Tetragonal Pb2ZnTe3 from first principles

Pb2ZnTe3 was built from Cd2ZnTe3 (I-4m2; itself made from CdTe by substitution) by replacing Cd by Pb.

Method
Structure relaxed by PBEsol in the program VASP. Relaxed separately: the machine-learned potential PET-MAD-S 1.6.

Computing times, on virtual CPUs of a shared server
Method | k-points | One run
PBEsol (VASP) | 8×8×8 | 4.8 min on 1 CPU
PET-MAD-S 1.6 | n/a | under 1 s on 1 CPU
One run is the wall time to compute the 6-atom cell from scratch, at fixed geometry with those k-points, plus any analysis of its bands, orbitals and charges, which differs between methods.

A machine-learned potential finds that this structure, once disturbed, distorts and gains at least 71 meV per atom. Spin-orbit coupling is left out of the properties listed below, though the crystal holds Pb and Te.

Properties
Band gap (eV): PBEsol gives 0.16
Formation energy (eV/atom): PBEsol gives −0.148, PET-MAD-S 1.6 gives −0.325
Volume per atom (Å³): PBEsol gives 38.78, PET-MAD-S 1.6 gives 40.00

Stability
At 0 K, PET-MAD-S 1.6 finds it unstable, with imaginary vibration at the zone centre (down to 32i cm⁻¹).

Structure
The crystal is tetragonal (I-4m2). Its primitive cell in POSCAR format:
Pb2ZnTe3
1.0
0 -4.5539 0
-4.5539 0 0
2.277 -2.277 -11.2209
Zn Pb Te
1 2 3
Direct
0 0 0
0.3431 0.6569 0.3139
0.6569 0.3431 0.6861
0.75 0.75 0.5
0.0626 0.4374 0.8749
0.4374 0.0626 0.1251

Zn has 4 Te at 2.68 Å.